Tetragonal GdCoPb5 from first principles

This crystal was modelled from GdCoIn5 (P4/mmm) by replacing In by Pb.

Our DFT code relaxed the cell in PBEsol, with our DFT code's soft PAW datasets, plane waves to 420 eV, Gaussian smearing of 0.1 eV. That geometry also served for the hybrid HSE06 (our DFT code). A copy was also relaxed with the machine-learned potential PET-OMat-S and r2SCAN (VASP).

Computing times, on virtual CPUs of a shared Intel Xeon server
Method | k-points | One run
PBEsol (our DFT code) | 9×9×5 | 2.1 min on 1 CPU
r2SCAN (VASP) | 9×9×5 | not given
HSE06 (our DFT code) | 7×7×4 | 91 s on 12 CPUs
PET-OMat-S | n/a | under 1 s on 1 CPU
One run is the wall time to compute the 7-atom cell from scratch, at fixed geometry with those k-points, plus any analysis of its bands, orbitals and charges, which differs between methods.

PBEsol: Without U the 4f levels lie too near the Fermi level. HSE06: An open 4f shell can settle in one of several states, which need not be the lowest. r2SCAN: Without U the 4f levels lie too near the Fermi level. HSE06 tends to make a metal's bands too wide and its moments too large, so a GGA is often nearer to measurement. The density of states is a broadened average over interpolated bands, and can be 20% or more from the value at the Fermi level itself. Bulk GdCoPb5 was computed with parallel spins. At its relaxed geometry under PBEsol, the lower of two antiparallel starts ends within 15 meV per magnetic atom, so the true order is left open.

Property | PBEsol | HSE06 | PET-OMat-S | r2SCAN
Formation energy (eV/atom) | −0.067 | n/a | −0.034 | n/a
Spin moment per atom (μB) | 1.09 | 1.24 | n/a | 1.20
Volume per atom (Å³) | 25.40 | n/a | 27.00 | 26.54
Bulk modulus (GPa) | 60 | n/a | 48 | n/a
Density of states at E_F (states/eV per atom) | 0.70 | 0.46 | n/a | 0.51
Shear modulus (GPa) | 15 | n/a | 7 | n/a

It has no band gap in PBEsol, and the states at the Fermi level are mainly Co d, Pb p and Gd f. It has none in HSE06 either.

At 0 K, PBEsol finds no imaginary vibration at the zone centre.

The crystal is tetragonal (P4/mmm). Its primitive cell in POSCAR format:
GdCoPb5
1.0
4.7303 0 0
0 4.7303 0
0 0 7.9462
Co Pb Gd
1 5 1
Direct
0 0 0.5
0.5 0.5 0
0 0.5 0.3056
0 0.5 0.6944
0.5 0 0.3056
0.5 0 0.6944
0 0 0